Relaxed structures: Ti3Al

In Ti3Al, one Ti atom in 18 was replaced by Ni or Zn. All runs used one cell of 24 atoms, in which the atoms and the lattice relaxed.

Ni substituting for Ti in Ti3Al (P63/mmc), 1 in 18, relaxed in r2SCAN:
24
Lattice="5.737 0 4.5781 -2.8782 4.9395 4.59 -2.8782 -4.9395 4.59" pbc="T T T"
Ti -0.061 1.687 3.44
Ti -1.435 -0.896 3.497
Ti 1.418 -0.869 3.491
Ti -1.442 -4.016 5.735
Al -2.878 -1.663 5.722
Ni -0.008 -1.732 5.733
Al 2.862 -1.663 5.743
Ti -1.406 0.849 5.741
Ti 1.39 0.849 5.724
Ti 4.229 0.832 5.732
Al -0.008 3.352 5.733
Ti -2.865 3.276 5.759
Al -0.036 -3.289 8.01
Ti 2.86 -3.311 8.022
Ti -1.434 -0.869 7.974
Ti 1.419 -0.896 7.968
Ti -4.261 -0.82 8.022
Al 2.86 1.628 8.022
Al -2.859 1.65 8.045
Ti 0.044 1.687 8.025
Ti 1.367 4.119 8.033
Ti -0.029 -1.664 10.296
Ti 1.492 0.832 10.311
Ti -1.453 0.924 10.32

Ni substituting for Ti in Ti3Al (P63/mmc), 1 in 18, relaxed in PBEsol:
24
Lattice="5.6689 0 4.5513 -2.8502 4.896 4.5708 -2.8502 -4.896 4.5708" pbc="T T T"
Ti -0.056 1.665 3.422
Ti -1.422 -0.877 3.479
Ti 1.4 -0.847 3.46
Ti -1.429 -3.995 5.703
Ni -0.013 -1.715 5.705
Al -2.838 -1.647 5.698
Al 2.812 -1.647 5.713
Ti -1.393 0.839 5.715
Ti 1.367 0.839 5.695
Ti 4.18 0.821 5.703
Ti -2.844 3.252 5.736
Al -0.013 3.318 5.705
Ti 1.396 -0.877 7.931
Al -0.043 -3.259 7.968
Ti 2.821 -3.289 7.981
Ti -4.222 -0.813 7.984
Ti -1.426 -0.847 7.951
Al -2.834 1.637 8.014
Al 2.821 1.615 7.981
Ti 0.03 1.665 7.989
Ti 1.346 4.083 7.998
Ti -0.033 -1.644 10.245
Ti 1.463 0.821 10.259
Ti -1.447 0.901 10.279

Ni substituting for Ti in Ti3Al (P63/mmc), 1 in 18, relaxed in r2SCAN+rVV10:
24
Lattice="5.7237 0 4.5691 -2.8705 4.93 4.5797 -2.8705 -4.93 4.5797" pbc="T T T"
Ti -0.06 1.685 3.432
Ti -1.43 -0.893 3.488
Ti 1.413 -0.866 3.484
Ti -1.437 -4.01 5.722
Al -2.867 -1.659 5.71
Ni -0.007 -1.727 5.72
Al 2.853 -1.659 5.731
Ti -1.401 0.846 5.729
Ti 1.387 0.846 5.712
Ti 4.22 0.83 5.72
Ti -2.859 3.269 5.746
Al -0.007 3.344 5.72
Al -0.034 -3.283 7.991
Ti 2.855 -3.303 8.005
Ti -1.428 -0.866 7.956
Ti 1.416 -0.893 7.953
Ti -4.25 -0.818 8.006
Al -2.851 1.647 8.029
Al 2.855 1.625 8.005
Ti 0.045 1.685 8.009
Ti 1.365 4.112 8.014
Ti -0.026 -1.661 10.274
Ti 1.49 0.83 10.29
Ti -1.447 0.92 10.298

Zn substituting for Ti in Ti3Al (P63/mmc), 1 in 18, relaxed in r2SCAN:
24
Lattice="5.7838 0 4.618 -2.8909 4.9283 4.6167 -2.8909 -4.9283 4.6167" pbc="T T T"
Ti -1.483 -0.877 3.468
Ti 1.479 -0.845 3.465
Ti -0.047 1.654 3.464
Ti -1.432 -4.033 5.775
Al -2.917 -1.666 5.765
Zn 0.001 -1.653 5.771
Al 2.918 -1.666 5.778
Ti -1.425 0.847 5.772
Ti 1.427 0.847 5.771
Ti 4.268 0.834 5.767
Ti -2.872 3.28 5.802
Al 0.001 3.316 5.771
Al -0.019 -3.278 8.076
Ti 2.893 -3.332 8.08
Ti 1.485 -0.877 8.075
Ti -4.279 -0.827 8.083
Ti -1.477 -0.845 8.078
Al 2.893 1.635 8.08
Al -2.87 1.65 8.083
Ti 0.049 1.654 8.079
Ti 1.389 4.101 8.077
Ti -0.017 -1.649 10.357
Ti 1.518 0.834 10.394
Ti -1.457 0.895 10.385

Zn substituting for Ti in Ti3Al (P63/mmc), 1 in 18, relaxed in PBEsol:
24
Lattice="5.7284 0 4.5895 -2.8648 4.8852 4.5903 -2.8648 -4.8852 4.5903" pbc="T T T"
Ti -1.469 -0.864 3.445
Ti 1.462 -0.83 3.443
Ti -0.044 1.633 3.443
Ti -1.425 -4.012 5.738
Al -2.885 -1.65 5.734
Zn -0.001 -1.636 5.738
Al 2.884 -1.65 5.741
Ti -1.411 0.836 5.737
Ti 1.41 0.836 5.738
Ti 4.231 0.829 5.733
Al -0.001 3.287 5.738
Ti -2.845 3.259 5.77
Ti 2.864 -3.308 8.032
Al -0.021 -3.249 8.028
Ti 1.468 -0.864 8.031
Ti -4.244 -0.82 8.034
Ti -1.463 -0.83 8.032
Al -2.844 1.637 8.038
Ti 0.043 1.633 8.032
Al 2.864 1.624 8.032
Ti 1.379 4.065 8.031
Ti -0.02 -1.627 10.296
Ti 1.496 0.829 10.332
Ti -1.441 0.873 10.327

Zn substituting for Ti in Ti3Al (P63/mmc), 1 in 18, relaxed in r2SCAN+rVV10:
24
Lattice="5.7719 0 4.61 -2.884 4.9161 4.6077 -2.884 -4.9161 4.6077" pbc="T T T"
Ti -1.48 -0.876 3.461
Ti 1.474 -0.841 3.46
Ti -0.046 1.649 3.457
Ti -1.427 -4.023 5.763
Al -2.908 -1.661 5.754
Al 2.912 -1.661 5.767
Zn 0.002 -1.647 5.761
Ti -1.42 0.843 5.758
Ti 1.423 0.843 5.763
Ti 4.26 0.832 5.757
Ti -2.865 3.274 5.789
Al 0.002 3.308 5.761
Al -0.02 -3.27 8.062
Ti 2.888 -3.327 8.066
Ti 1.483 -0.876 8.06
Ti -4.268 -0.826 8.067
Ti -1.471 -0.841 8.061
Al -2.861 1.646 8.067
Ti 0.049 1.649 8.064
Al 2.888 1.631 8.066
Ti 1.388 4.09 8.062
Ti -0.016 -1.642 10.34
Ti 1.515 0.832 10.374
Ti -1.454 0.893 10.365
